Relaxed structures: Pb3SeTe2

Films of Pb3SeTe2 with (001) faces were cut to different thicknesses. Each has the bulk's composition, and bare surfaces. Indices refer to the conventional cell of the ordered crystal (Immm). On the cubic axes of the simpler crystal in which Se and Te aren't told apart, (001) is of the type {110}. The in-plane lattice was held at the bulk's, and all atoms relaxed.

Pb3SeTe2 (Immm), relaxed in PBEsol (VASP):
{"group": "Immm", "cell": {"a": 4.471, "b": 6.346, "c": 13.427}, "sites": [["Pb", "2d", 0, 0.5, 0], ["Pb", "4j", 0, 0.5, 0.3441], ["Se", "2a", 0, 0, 0], ["Te", "4i", 0, 0, 0.3289]]}

The (001) surface of Pb3SeTe2 (Immm), 6.7 Å film, relaxed in PBEsol (VASP):
6
Lattice="6.3462 0 0 0 4.4705 0 0 0 17.5959" pbc="T T F"
Te 0 0 6.559
Pb 3.173 0 6.842
Pb 0 2.235 8.798
Se 3.173 2.235 8.798
Pb 3.173 0 10.754
Te 0 0 11.036

The (001) surface of Pb3SeTe2 (Immm), 13.4 Å film, relaxed in PBEsol (VASP):
12
Lattice="6.3462 0 0 0 4.4705 0 0 0 24.3096" pbc="T T F"
Te 0 0 6.397
Pb 3.173 0 6.918
Pb 0 2.235 8.491
Se 3.173 2.235 8.738
Te 0 0 11.032
Pb 3.173 0 11.151
Pb 0 2.235 13.159
Te 3.173 2.235 13.278
Se 0 0 15.572
Pb 3.173 0 15.819
Pb 0 2.235 17.392
Te 3.173 2.235 17.913

The (001) surface of Pb3SeTe2 (Immm), 20.1 Å film, relaxed in PBEsol (VASP):
18
Lattice="6.3462 0 0 0 4.4705 0 0 0 31.0233" pbc="T T F"
Te 0 0 6.477
Pb 3.173 0 6.9
Pb 0 2.235 8.605
Se 3.173 2.235 8.742
Pb 3.173 0 11.015
Te 0 0 11.105
Te 3.173 2.235 13.223
Pb 0 2.235 13.365
Se 0 0 15.512
Pb 3.173 0 15.512
Pb 0 2.235 17.658
Te 3.173 2.235 17.801
Te 0 0 19.919
Pb 3.173 0 20.008
Se 3.173 2.235 22.281
Pb 0 2.235 22.418
Pb 3.173 0 24.123
Te 0 0 24.546
